Relaxed structures: InSe

A uniaxial stress strained InSe along [001]. Positive strain is tensile. The atoms and the rest of the lattice relaxed, so that the only stress is the imposed one.

InSe (I4/mcm), unstable to distortion according to a learned potential, relaxed in r2SCAN (VASP):
{"group": "I4/mcm", "cell": {"a": 8.149, "c": 6.822}, "sites": [["In", "4a", 0, 0, 0.25], ["In", "4b", 0, 0.5, 0.25], ["Se", "8h", 0.1727, 0.3273, 0.5]]}

InSe (I4/mcm), unstable to distortion according to a learned potential, relaxed in rev-vdW-DF2 (CP2K):
{"group": "I4/mcm", "cell": {"a": 8.099, "c": 6.885}, "sites": [["In", "4a", 0, 0, 0.25], ["In", "4b", 0, 0.5, 0.25], ["Se", "8h", 0.1772, 0.3228, 0.5]]}

InSe (I4/mcm), -1% uniaxial strain along [001], relaxed in r2SCAN (VASP):
{"group": "I4/mcm", "cell": {"a": 8.172, "c": 6.754}, "sites": [["In", "4a", 0, 0, 0.25], ["In", "4b", 0, 0.5, 0.25], ["Se", "8h", 0.173, 0.327, 0.5]]}

InSe (I4/mcm), -1% uniaxial strain along [001], relaxed in PBEsol (VASP):
{"group": "I4/mcm", "cell": {"a": 7.955, "c": 6.659}, "sites": [["In", "4a", 0, 0, 0.25], ["In", "4b", 0, 0.5, 0.25], ["Se", "8h", 0.1795, 0.3205, 0.5]]}

InSe (I4/mcm), -1% uniaxial strain along [001], relaxed in rev-vdW-DF2 (CP2K):
{"group": "I4/mcm", "cell": {"a": 8.121, "c": 6.816}, "sites": [["In", "4a", 0, 0, 0.25], ["In", "4b", 0, 0.5, 0.25], ["Se", "8h", 0.1776, 0.3224, 0.5]]}

InSe (I4/mcm), -2% uniaxial strain along [001], relaxed in r2SCAN (VASP):
{"group": "I4/mcm", "cell": {"a": 8.196, "c": 6.686}, "sites": [["In", "4a", 0, 0, 0.25], ["In", "4b", 0, 0.5, 0.25], ["Se", "8h", 0.1734, 0.3266, 0]]}

InSe (I4/mcm), -2% uniaxial strain along [001], relaxed in PBEsol (VASP):
{"group": "I4/mcm", "cell": {"a": 7.98, "c": 6.592}, "sites": [["In", "4a", 0, 0, 0.25], ["In", "4b", 0, 0.5, 0.25], ["Se", "8h", 0.1798, 0.3202, 0.5]]}

InSe (I4/mcm), -2% uniaxial strain along [001], relaxed in rev-vdW-DF2 (CP2K):
{"group": "I4/mcm", "cell": {"a": 8.145, "c": 6.747}, "sites": [["In", "4a", 0, 0, 0.25], ["In", "4b", 0, 0.5, 0.25], ["Se", "8h", 0.1779, 0.3221, 0.5]]}

InSe (I4/mcm), -3% uniaxial strain along [001], relaxed in r2SCAN (VASP):
{"group": "I4/mcm", "cell": {"a": 8.22, "c": 6.618}, "sites": [["In", "4a", 0, 0, 0.25], ["In", "4b", 0, 0.5, 0.25], ["Se", "8h", 0.1737, 0.3263, 0]]}

InSe (I4/mcm), -3% uniaxial strain along [001], relaxed in PBEsol (VASP):
{"group": "I4/mcm", "cell": {"a": 8.005, "c": 6.524}, "sites": [["In", "4a", 0, 0, 0.25], ["In", "4b", 0, 0.5, 0.25], ["Se", "8h", 0.1801, 0.3199, 0]]}

InSe (I4/mcm), -3% uniaxial strain along [001], relaxed in rev-vdW-DF2 (CP2K):
{"group": "I4/mcm", "cell": {"a": 8.169, "c": 6.678}, "sites": [["In", "4a", 0, 0, 0.25], ["In", "4b", 0, 0.5, 0.25], ["Se", "8h", 0.1782, 0.3218, 0.5]]}

InSe (I4/mcm), -3% uniaxial strain along [001], other dimensions held, relaxed in r2SCAN (VASP):
{"group": "I4/mcm", "cell": {"a": 8.15, "c": 6.618}, "sites": [["In", "4a", 0, 0, 0.25], ["In", "4b", 0, 0.5, 0.25], ["Se", "8h", 0.175, 0.325, 0]]}

InSe (I4/mcm), -3% uniaxial strain along [001], other dimensions held, relaxed in PBEsol (VASP):
{"group": "I4/mcm", "cell": {"a": 7.931, "c": 6.524}, "sites": [["In", "4a", 0, 0, 0.25], ["In", "4b", 0, 0.5, 0.25], ["Se", "8h", 0.1816, 0.3184, 0.5]]}

InSe (I4/mcm), -3% uniaxial strain along [001], other dimensions held, relaxed in rev-vdW-DF2 (CP2K):
{"group": "I4/mcm", "cell": {"a": 8.097, "c": 6.678}, "sites": [["In", "4a", 0, 0, 0.25], ["In", "4b", 0, 0.5, 0.25], ["Se", "8h", 0.1795, 0.3205, 0.5]]}
